Relaxed structures: Mo5RuPtAl

One point defect at a time was put into Mo5RuPtAl: Pt-on-Mo antisite (site 3 of 3); Ru vacancy; H interstitial. The perfect cell has 32 atoms. Its lattice was held, and the atoms relaxed.

Mo5RuPtAl (Pmm2), relaxed in r2SCAN:
{"group": "Pmm2", "cell": {"a": 4.919, "b": 4.95, "c": 4.962}, "sites": [["Al", "1a", 0, 0, 0.9928], ["Mo", "1c", 0.5, 0, 0.2529], ["Mo", "2f", 0.2448, 0.5, 0.997], ["Mo", "2g", 0, 0.2437, 0.4927], ["Pt", "1d", 0.5, 0.5, 0.5067], ["Ru", "1c", 0.5, 0, 0.7682]]}

A neutral Pt-on-Mo antisite (site 3 of 3) in Mo5RuPtAl (Pmm2), 32-atom cell, relaxed in r2SCAN:
{"group": "Imm2", "cell": {"a": 9.839, "b": 9.901, "c": 9.925}, "sites": [["Al", "4c", 0.2444, 0.5, 0.2472], ["Al", "4c", 0.2499, 0, 0.2473], ["Mo", "2a", 0, 0, 0.376], ["Mo", "2a", 0, 0, 0.876], ["Mo", "2b", 0, 0.5, 0.8768], ["Mo", "8e", 0.1278, 0.2499, 0.2475], ["Mo", "8e", 0.1286, 0.2483, 0.7489], ["Mo", "8e", 0.2486, 0.377, 0.4983], ["Mo", "8e", 0.2493, 0.378, 0.9967], ["Pt", "2b", 0, 0.5, 0.378], ["Pt", "4d", 0, 0.2433, 0.5029], ["Pt", "4d", 0, 0.2472, 0.0015], ["Ru", "2a", 0, 0, 0.1348], ["Ru", "2a", 0, 0, 0.6349], ["Ru", "2b", 0, 0.5, 0.1217], ["Ru", "2b", 0, 0.5, 0.6384]]}

A neutral Pt-on-Mo antisite (site 3 of 3) in Mo5RuPtAl (Pmm2), 32-atom cell, relaxed in PBEsol:
{"group": "Imm2", "cell": {"a": 9.791, "b": 9.842, "c": 9.873}, "sites": [["Al", "4c", 0.2447, 0, 0.2474], ["Al", "4c", 0.25, 0.5, 0.2474], ["Mo", "2a", 0, 0, 0.8766], ["Mo", "2b", 0, 0.5, 0.376], ["Mo", "2b", 0, 0.5, 0.876], ["Mo", "8e", 0.127, 0.2504, 0.2476], ["Mo", "8e", 0.1276, 0.2518, 0.749], ["Mo", "8e", 0.2489, 0.1234, 0.4985], ["Mo", "8e", 0.2494, 0.1225, 0.997], ["Pt", "2a", 0, 0, 0.378], ["Pt", "4d", 0, 0.2524, 0.0014], ["Pt", "4d", 0, 0.2563, 0.5026], ["Ru", "2a", 0, 0, 0.122], ["Ru", "2a", 0, 0, 0.6377], ["Ru", "2b", 0, 0.5, 0.1335], ["Ru", "2b", 0, 0.5, 0.6336]]}

A neutral Ru vacancy in Mo5RuPtAl (Pmm2), 32-atom cell, relaxed in r2SCAN:
{"group": "Imm2", "cell": {"a": 9.839, "b": 9.901, "c": 9.925}, "sites": [["Al", "4c", 0.2432, 0, 0.7434], ["Al", "4c", 0.2474, 0, 0.2456], ["Mo", "2a", 0, 0, 0.3964], ["Mo", "2a", 0, 0, 0.8673], ["Mo", "2b", 0, 0.5, 0.3749], ["Mo", "2b", 0, 0.5, 0.8753], ["Mo", "8e", 0.126, 0.2516, 0.7499], ["Mo", "8e", 0.127, 0.2509, 0.248], ["Mo", "8e", 0.2461, 0.3787, 0.9944], ["Mo", "8e", 0.2486, 0.3785, 0.4953], ["Pt", "4d", 0, 0.242, 0.0033], ["Pt", "4d", 0, 0.2489, 0.5049], ["Ru", "2a", 0, 0, 0.1437], ["Ru", "2b", 0, 0.5, 0.132], ["Ru", "2b", 0, 0.5, 0.6323]]}

A neutral Ru vacancy in Mo5RuPtAl (Pmm2), 32-atom cell, relaxed in PBEsol:
{"group": "Imm2", "cell": {"a": 9.791, "b": 9.842, "c": 9.873}, "sites": [["Al", "4c", 0.2425, 0, 0.743], ["Al", "4c", 0.2471, 0, 0.246], ["Mo", "2a", 0, 0, 0.3965], ["Mo", "2a", 0, 0, 0.8679], ["Mo", "2b", 0, 0.5, 0.3752], ["Mo", "2b", 0, 0.5, 0.8757], ["Mo", "8e", 0.126, 0.252, 0.7498], ["Mo", "8e", 0.1267, 0.2508, 0.2483], ["Mo", "8e", 0.2462, 0.3779, 0.9948], ["Mo", "8e", 0.2487, 0.3779, 0.4954], ["Pt", "4d", 0, 0.2426, 0.0028], ["Pt", "4d", 0, 0.2492, 0.5045], ["Ru", "2a", 0, 0, 0.1417], ["Ru", "2b", 0, 0.5, 0.1315], ["Ru", "2b", 0, 0.5, 0.6318]]}

A neutral H interstitial in Mo5RuPtAl (Pmm2), 32-atom cell, relaxed in r2SCAN:
33
Lattice="4.9503 4.9195 4.9624 -4.9503 4.9195 -4.9624 -4.9503 -4.9195 4.9624" pbc="T T T"
Mo -3.746 4.957 -2.482
Pt -2.481 2.502 -2.408
Ru -4.945 2.478 -1.116
Al -4.953 0.021 0.002
Al -0.001 0.032 0.015
Mo -7.433 1.226 0.029
Mo -2.475 1.236 0.019
Mo -2.478 3.748 0.031
Al -0.016 4.957 0.007
Mo -2.473 6.156 0.026
Mo -4.908 2.441 1.299
Mo -0.006 2.493 1.299
Mo -0.008 7.415 1.298
Mo -6.167 0.032 2.486
Mo -3.749 0.032 2.485
Mo -1.213 0.031 2.485
Mo -3.737 4.953 2.493
Mo -1.214 4.952 2.486
Mo 1.195 4.962 2.487
Pt -2.48 -2.432 2.553
Pt -2.472 2.486 2.559
Pt 2.46 2.488 2.568
Ru -4.956 -2.422 3.855
Ru -4.941 2.491 3.86
Ru -0.003 2.498 3.854
Al 0.021 0.061 4.939
Mo -2.521 -1.17 4.957
Mo -2.495 1.245 4.989
Mo 2.471 3.744 4.998
Mo -2.477 3.752 4.984
H -1.1 -1.059 6.074
Mo 0 2.493 6.26
Mo -1.215 0.074 7.49

A neutral H interstitial in Mo5RuPtAl (Pmm2), 32-atom cell, relaxed in PBEsol:
33
Lattice="4.9209 4.8954 4.9367 -4.9209 4.8954 -4.9367 -4.9209 -4.8954 4.9367" pbc="T T T"
Mo -3.719 4.936 -2.465
Pt -2.468 2.491 -2.4
Ru -4.919 2.468 -1.119
Al -4.924 0.021 0.004
Al 0 0.032 0.017
Mo -7.388 1.227 0.028
Mo -2.46 1.236 0.023
Mo -2.463 3.725 0.03
Al -0.016 4.934 0.009
Mo -2.458 6.132 0.027
Mo -4.874 2.429 1.293
Mo -0.005 2.481 1.292
Mo -0.007 7.379 1.292
Pt -2.466 -2.421 2.534
Mo -6.134 0.031 2.477
Mo -3.721 0.032 2.475
Mo -1.21 0.029 2.475
Pt -2.455 2.474 2.542
Pt 2.45 2.476 2.547
Mo -3.71 4.926 2.482
Mo -1.21 4.929 2.476
Mo 1.193 4.936 2.478
Ru -4.928 -2.41 3.826
Ru -4.912 2.479 3.831
Ru 0.001 2.487 3.825
Mo -2.509 -1.171 4.928
Al 0.02 0.06 4.916
Mo -2.477 1.244 4.964
Mo -2.462 3.727 4.961
Mo 2.457 3.722 4.971
H -1.107 -1.066 6.06
Mo -0.002 2.481 6.228
Mo -1.212 0.08 7.459
